Relaxed structures: Sc3Rh4Ga

In Sc3Rh4Ga, one Ga atom in 4 was replaced by Al, Si or Cd. All runs used one cell of 32 atoms, in which the atoms and the lattice relaxed.

Sc3Rh4Ga (R-3m), relaxed in HSE06:
{"group": "R-3m", "cell": {"a": 4.454, "c": 21.795}, "sites": [["Ga", "3b", 0, 0, 0.5], ["Rh", "6c", 0, 0, 0.1251], ["Rh", "6c", 0, 0, 0.3762], ["Sc", "3a", 0, 0, 0], ["Sc", "6c", 0, 0, 0.2458]]}

Al substituting for Ga in Sc3Rh4Ga (R-3m), 1 in 4, relaxed in r2SCAN:
{"group": "R-3m", "cell": {"a": 8.914, "c": 21.842}, "sites": [["Al", "3b", 0, 0, 0.5], ["Ga", "9d", 0, 0.5, 0.5], ["Rh", "6c", 0, 0, 0.1252], ["Rh", "6c", 0, 0, 0.3767], ["Rh", "18h", 0.0004, 0.5002, 0.3764], ["Rh", "18h", 0.0018, 0.5009, 0.1254], ["Sc", "3a", 0, 0, 0], ["Sc", "6c", 0, 0, 0.2455], ["Sc", "9e", 0, 0.5, 0], ["Sc", "18h", 0.0008, 0.5004, 0.7541]]}

Al substituting for Ga in Sc3Rh4Ga (R-3m), 1 in 4, relaxed in PBEsol:
{"group": "R-3m", "cell": {"a": 8.856, "c": 21.7}, "sites": [["Al", "3a", 0, 0, 0], ["Ga", "9e", 0, 0.5, 0], ["Rh", "6c", 0, 0, 0.1234], ["Rh", "6c", 0, 0, 0.3749], ["Rh", "18h", 0.0004, 0.5002, 0.8762], ["Rh", "18h", 0.0016, 0.5008, 0.6253], ["Sc", "3b", 0, 0, 0.5], ["Sc", "6c", 0, 0, 0.2542], ["Sc", "9d", 0, 0.5, 0.5], ["Sc", "18h", 0.0008, 0.5004, 0.2538]]}

Al substituting for Ga in Sc3Rh4Ga (R-3m), 1 in 4, relaxed in HSE06:
{"group": "R-3m", "cell": {"a": 8.906, "c": 21.797}, "sites": [["Al", "3a", 0, 0, 0], ["Ga", "9e", 0, 0.5, 0], ["Rh", "6c", 0, 0, 0.1233], ["Rh", "6c", 0, 0, 0.3748], ["Rh", "18h", 0.0004, 0.5002, 0.8763], ["Rh", "18h", 0.0018, 0.5009, 0.6254], ["Sc", "3b", 0, 0, 0.5], ["Sc", "6c", 0, 0, 0.2543], ["Sc", "9d", 0, 0.5, 0.5], ["Sc", "18h", 0.0007, 0.5003, 0.254]]}

Si substituting for Ga in Sc3Rh4Ga (R-3m), 1 in 4, relaxed in r2SCAN:
{"group": "R-3m", "cell": {"a": 8.895, "c": 21.839}, "sites": [["Ga", "9e", 0, 0.5, 0], ["Rh", "6c", 0, 0, 0.1212], ["Rh", "6c", 0, 0, 0.3745], ["Rh", "18h", 0.001, 0.5005, 0.8764], ["Rh", "18h", 0.0059, 0.5029, 0.6258], ["Sc", "3b", 0, 0, 0.5], ["Sc", "6c", 0, 0, 0.2545], ["Sc", "9d", 0, 0.5, 0.5], ["Sc", "18h", 0.0008, 0.5004, 0.254], ["Si", "3a", 0, 0, 0]]}

Si substituting for Ga in Sc3Rh4Ga (R-3m), 1 in 4, relaxed in PBEsol:
{"group": "R-3m", "cell": {"a": 8.839, "c": 21.691}, "sites": [["Ga", "9e", 0, 0.5, 0], ["Rh", "6c", 0, 0, 0.1214], ["Rh", "6c", 0, 0, 0.3746], ["Rh", "18h", 0.0011, 0.5005, 0.8762], ["Rh", "18h", 0.0058, 0.5029, 0.6258], ["Sc", "3b", 0, 0, 0.5], ["Sc", "6c", 0, 0, 0.2542], ["Sc", "9d", 0, 0.5, 0.5], ["Sc", "18h", 0.001, 0.5005, 0.2537], ["Si", "3a", 0, 0, 0]]}

Si substituting for Ga in Sc3Rh4Ga (R-3m), 1 in 4, relaxed in HSE06:
{"group": "R-3m", "cell": {"a": 8.882, "c": 21.81}, "sites": [["Ga", "9e", 0, 0.5, 0], ["Rh", "6c", 0, 0, 0.1213], ["Rh", "6c", 0, 0, 0.3745], ["Rh", "18h", 0.0009, 0.5005, 0.8763], ["Rh", "18h", 0.0059, 0.5029, 0.6259], ["Sc", "3b", 0, 0, 0.5], ["Sc", "6c", 0, 0, 0.2543], ["Sc", "9d", 0, 0.5, 0.5], ["Sc", "18h", 0.0007, 0.5003, 0.2539], ["Si", "3a", 0, 0, 0]]}

Cd substituting for Ga in Sc3Rh4Ga (R-3m), 1 in 4, relaxed in r2SCAN:
{"group": "R-3m", "cell": {"a": 8.952, "c": 21.896}, "sites": [["Cd", "3a", 0, 0, 0], ["Ga", "9e", 0, 0.5, 0], ["Rh", "6c", 0, 0, 0.1272], ["Rh", "6c", 0, 0, 0.3752], ["Rh", "18h", 0.0013, 0.5007, 0.1237], ["Rh", "18h", 0.0087, 0.5044, 0.3759], ["Sc", "3b", 0, 0, 0.5], ["Sc", "6c", 0, 0, 0.2541], ["Sc", "9d", 0, 0.5, 0.5], ["Sc", "18h", 0.0003, 0.5002, 0.2545]]}

Cd substituting for Ga in Sc3Rh4Ga (R-3m), 1 in 4, relaxed in PBEsol:
{"group": "R-3m", "cell": {"a": 8.891, "c": 21.744}, "sites": [["Cd", "3a", 0, 0, 0], ["Ga", "9e", 0, 0.5, 0], ["Rh", "6c", 0, 0, 0.1272], ["Rh", "6c", 0, 0, 0.3752], ["Rh", "18h", 0.0013, 0.5007, 0.1238], ["Rh", "18h", 0.0086, 0.5043, 0.3759], ["Sc", "3b", 0, 0, 0.5], ["Sc", "6c", 0, 0, 0.2538], ["Sc", "9d", 0, 0.5, 0.5], ["Sc", "18h", 0.0001, 0.5, 0.7458]]}

Cd substituting for Ga in Sc3Rh4Ga (R-3m), 1 in 4, relaxed in HSE06:
{"group": "R-3m", "cell": {"a": 8.946, "c": 21.866}, "sites": [["Cd", "3a", 0, 0, 0], ["Ga", "9e", 0, 0.5, 0], ["Rh", "6c", 0, 0, 0.1272], ["Rh", "6c", 0, 0, 0.3752], ["Rh", "18h", 0.0012, 0.5006, 0.1237], ["Rh", "18h", 0.0087, 0.5043, 0.3759], ["Sc", "3b", 0, 0, 0.5], ["Sc", "6c", 0, 0, 0.254], ["Sc", "9d", 0, 0.5, 0.5], ["Sc", "18h", 0.0003, 0.5001, 0.2543]]}
